Crystal record: Zr3ZnO (Cmcm)

The starting structure is a calculated one from the Open Quantum Materials Database.

Method
The geometry is from r2SCAN (500 eV cutoff) under symmetry constraints. Values from the hybrid HSE06, PBEsol and the machine-learned potential MACE-MPA-0 follow a separate relaxation.

Computing times, on virtual CPUs of a shared AMD EPYC server
Method | k-points | One run
r2SCAN | 10×10×4 | 1.8 min on 1 CPU
PBEsol | 10×10×4 | 89 s on 1 CPU
r2SCAN (second run) | 10×10×4 | 77 s on 1 CPU
HSE06 | 10×10×4 | 69 s on 12 CPUs
MACE-MPA-0 | n/a | under 1 s on 1 CPU
One run is the wall time to compute the 10-atom cell from scratch, at fixed geometry with those k-points, plus any analysis of its bands, orbitals and charges, which differs between methods.

HSE06 tends to make a metal's bands too wide and its moments too large, so a GGA is often nearer to measurement. The density of states is a broadened average over interpolated bands, and can be 20% or more from the value at the Fermi level itself.

Structure
data_Zr3ZnO
_symmetry_space_group_name_H-M 'Cmcm'
_symmetry_Int_Tables_number 63
_cell_length_a 3.405
_cell_length_b 11.23
_cell_length_c 8.857
_cell_angle_alpha 90
_cell_angle_beta 90
_cell_angle_gamma 90
loop_
_atom_site_label
_atom_site_fract_x
_atom_site_fract_y
_atom_site_fract_z
O1 0 0 0
Zn1 0 0.2511 0.25
Zr1 0 0.0522 0.75
Zr2 0 0.6304 0.0458

Properties
Property | r2SCAN | HSE06 | PBEsol | MACE-MPA-0
Formation energy (eV/atom) | −1.340 | −1.269 | −1.293 | −1.239
Volume per atom (Å³) | 16.93 | 16.91 | 16.47 | 17.19
Bulk modulus (GPa) | 143 | n/a | 145 | 142
Density of states within 0.4 eV of E_F (states/eV per atom) | 0.63 | 0.45 | 0.70 | n/a
Shear modulus (GPa) | 83 | n/a | 76 | 60
Debye temperature from elasticity (K) | 444 | n/a | 425 | 381

It has no band gap in r2SCAN, and the states at the Fermi level are mainly Zr d. It has none in HSE06 either.

Stability
At 0 K, PBEsol finds no imaginary vibration at the zone centre.